Relaxed structures: MoGaO4

In MoGaO4, a fraction x of the Ga atoms was replaced by In. Every composition used one cell of 12 atoms with 2 of these sites, and the atoms and the lattice relaxed.

MoGaO4 (I41md), spin-polarized, relaxed in PBEsol (VASP):
{"group": "I4_1md", "cell": {"a": 6.48, "c": 6.048}, "sites": [["Ga", "4a", 0, 0, 0.7499], ["Mo", "4a", 0, 0, 0.2404], ["O", "8b", 0, 0.1964, 0.4939], ["O", "8b", 0, 0.1979, 0.0057]]}

Mo2InGaO8 (Imm2), spin-polarized, relaxed in PBEsol (VASP):
{"group": "Imm2", "cell": {"a": 6.584, "b": 6.609, "c": 6.226}, "sites": [["Ga", "2b", 0, 0.5, 0.0025], ["In", "2a", 0, 0, 0.7489], ["Mo", "2a", 0, 0, 0.2417], ["Mo", "2b", 0, 0.5, 0.4937], ["O", "4c", 0.1871, 0.5, 0.2536], ["O", "4c", 0.1936, 0.5, 0.7451], ["O", "4d", 0, 0.2019, 0.0256], ["O", "4d", 0, 0.2034, 0.4718]]}

MoInO4 (I41md), spin-polarized, relaxed in PBEsol (VASP):
{"group": "I4_1md", "cell": {"a": 6.71, "c": 6.396}, "sites": [["In", "4a", 0, 0, 0.7494], ["Mo", "4a", 0, 0, 0.2448], ["O", "8b", 0, 0.1913, 0.024], ["O", "8b", 0, 0.2014, 0.4736]]}
